Relaxed structures: Sr2HfSnO6

Hydrostatic pressure was applied to Sr2HfSnO6. The atoms and the lattice relaxed at each pressure.

Sr2HfSnO6 (Fm-3m), unstable to distortion according to a learned potential, relaxed in PBE (our DFT code):
{"group": "Fm-3m", "cell": {"a": 8.253}, "sites": [["Hf", "4a", 0, 0, 0], ["O", "24e", 0, 0, 0.2505], ["Sn", "4b", 0, 0, 0.5], ["Sr", "8c", 0.25, 0.25, 0.25]]}

Sr2HfSnO6 (Fm-3m), at 2 GPa, relaxed in PBE (our DFT code):
{"group": "Fm-3m", "cell": {"a": 8.218}, "sites": [["Hf", "4a", 0, 0, 0], ["O", "24e", 0, 0, 0.2505], ["Sn", "4b", 0, 0, 0.5], ["Sr", "8c", 0.25, 0.25, 0.25]]}

Sr2HfSnO6 (Fm-3m), at 2 GPa, relaxed in r2SCAN (VASP):
{"group": "Fm-3m", "cell": {"a": 8.136}, "sites": [["Hf", "4a", 0, 0, 0], ["O", "24e", 0, 0, 0.2505], ["Sn", "4b", 0, 0, 0.5], ["Sr", "8c", 0.25, 0.25, 0.25]]}

Sr2HfSnO6 (Fm-3m), at 4 GPa, relaxed in PBE (our DFT code):
{"group": "Fm-3m", "cell": {"a": 8.184}, "sites": [["Hf", "4a", 0, 0, 0], ["O", "24e", 0, 0, 0.2506], ["Sn", "4b", 0, 0, 0.5], ["Sr", "8c", 0.25, 0.25, 0.25]]}

Sr2HfSnO6 (Fm-3m), at 4 GPa, relaxed in r2SCAN (VASP):
{"group": "Fm-3m", "cell": {"a": 8.108}, "sites": [["Hf", "4a", 0, 0, 0], ["O", "24e", 0, 0, 0.2505], ["Sn", "4b", 0, 0, 0.5], ["Sr", "8c", 0.25, 0.25, 0.25]]}

Sr2HfSnO6 (Fm-3m), at 6 GPa, relaxed in PBE (our DFT code):
{"group": "Fm-3m", "cell": {"a": 8.153}, "sites": [["Hf", "4a", 0, 0, 0], ["O", "24e", 0, 0, 0.2507], ["Sn", "4b", 0, 0, 0.5], ["Sr", "8c", 0.25, 0.25, 0.25]]}

Sr2HfSnO6 (Fm-3m), at 6 GPa, relaxed in r2SCAN (VASP):
{"group": "Fm-3m", "cell": {"a": 8.08}, "sites": [["Hf", "4a", 0, 0, 0], ["O", "24e", 0, 0, 0.2506], ["Sn", "4b", 0, 0, 0.5], ["Sr", "8c", 0.25, 0.25, 0.25]]}
